Tetragonal Gd2CrO6 from first principles

This crystal was derived from Gd2MoO6 (I-42m) by replacing Mo by Cr.

How was it computed?
Structure relaxed by PBEsol in the program VASP. Also run on that structure: the hybrid HSE06 (VASP). Relaxed separately: the machine-learned potential CHGNet 0.3.0.

Computing times, on virtual CPUs of a shared Intel Xeon server
Method | k-points | One run
PBEsol (VASP) | 6×6×6 | 1.9 min on 8 CPUs
r2SCAN (VASP) | 6×6×6 | 2.6 min on 16 CPUs
MVS (VASP) | 6×6×6 | 44 min on 2 CPUs
HSE06 (VASP) | 4×4×4 | 41 min on 16 CPUs
CHGNet 0.3.0 | n/a | under 1 s on 1 CPU
One run is the wall time to compute the 9-atom cell from scratch, at fixed geometry with those k-points, plus any analysis of its bands, orbitals and charges, which differs between methods.

PBEsol: Without U the 4f levels lie too near the Fermi level. HSE06: An open 4f shell can settle in one of several states. The spins were started parallel, and another order may lie lower.

Where are the atoms?
data_Gd2CrO6
_symmetry_space_group_name_H-M 'I-42m'
_symmetry_Int_Tables_number 121
_cell_length_a 4.084
_cell_length_b 4.084
_cell_length_c 14.923
_cell_angle_alpha 90
_cell_angle_beta 90
_cell_angle_gamma 90
loop_
_atom_site_label
_atom_site_fract_x
_atom_site_fract_y
_atom_site_fract_z
O1 0 0.5 0.25
O2 0.2719 0.2719 0.4343
Cr1 0 0 0
Gd1 0 0 0.3204

Gd has 6 O at 2.30 to 2.31 Å; Cr has 4 O at 1.64 Å.

What does the calculation predict?
Property | Method and value
Band gap (eV) | PBEsol gives 2.06, HSE06 gives 3.47
Formation energy (eV/atom) | PBEsol gives −2.846
Spin moment per atom (μB) | PBEsol gives 1.56, HSE06 gives 1.56
Volume per atom (Å³) | PBEsol gives 13.82, CHGNet 0.3.0 gives 14.40
Bulk modulus (GPa) | CHGNet 0.3.0 gives 104
Harmonic-mean electron mass (m_e) | PBEsol gives 1.381

In PBEsol the valence edge is mainly O p and Gd f; the conduction edge is mainly Cr d.

What is known of its stability?
At 0 K, CHGNet 0.3.0 finds no imaginary vibration in a supercell of 36 atoms.